Relaxed structures: Pb2AlNbO6

One point defect at a time was put into Pb2AlNbO6: O vacancy (next to 1 Al and 1 Nb); Pb vacancy. The perfect cell has 30 atoms. Its lattice was held, and the atoms relaxed.

A neutral O vacancy (next to 1 Al and 1 Nb) in Pb2AlNbO6 (P4/mmm), 30-atom cell, relaxed in PBEsol (VASP):
{"group": "Cmm2", "cell": {"a": 5.575, "b": 16.725, "c": 7.8}, "sites": [["Al", "2b", 0, 0.5, 0.0067], ["Al", "4e", 0, 0.1664, 0.9986], ["Nb", "2b", 0, 0.5, 0.484], ["Nb", "4e", 0, 0.1667, 0.5013], ["O", "2b", 0, 0.5, 0.2448], ["O", "4c", 0.25, 0.25, 0.0043], ["O", "4c", 0.25, 0.25, 0.5002], ["O", "4e", 0, 0.1645, 0.2466], ["O", "4e", 0, 0.1652, 0.7556], ["O", "8f", 0.2459, 0.4177, 0.0017], ["O", "8f", 0.2466, 0.4176, 0.5089], ["Pb", "2a", 0, 0, 0.2083], ["Pb", "2a", 0, 0, 0.7665], ["Pb", "4e", 0, 0.3283, 0.2149], ["Pb", "4e", 0, 0.3379, 0.7754]]}

A neutral Pb vacancy in Pb2AlNbO6 (P4/mmm), 30-atom cell, relaxed in PBEsol (VASP):
{"group": "Cmm2", "cell": {"a": 5.575, "b": 16.725, "c": 7.8}, "sites": [["Al", "2b", 0, 0.5, 0.9944], ["Al", "4e", 0, 0.1684, 0.9988], ["Nb", "2b", 0, 0.5, 0.5177], ["Nb", "4e", 0, 0.1634, 0.5005], ["O", "2b", 0, 0.5, 0.2457], ["O", "2b", 0, 0.5, 0.7572], ["O", "4c", 0.25, 0.25, 0.0003], ["O", "4c", 0.25, 0.25, 0.5], ["O", "4e", 0, 0.1644, 0.2462], ["O", "4e", 0, 0.1724, 0.7554], ["O", "8f", 0.2439, 0.4149, 0.5002], ["O", "8f", 0.2481, 0.4159, 0.0089], ["Pb", "2a", 0, 0, 0.1558], ["Pb", "4e", 0, 0.328, 0.7766], ["Pb", "4e", 0, 0.3389, 0.2272]]}
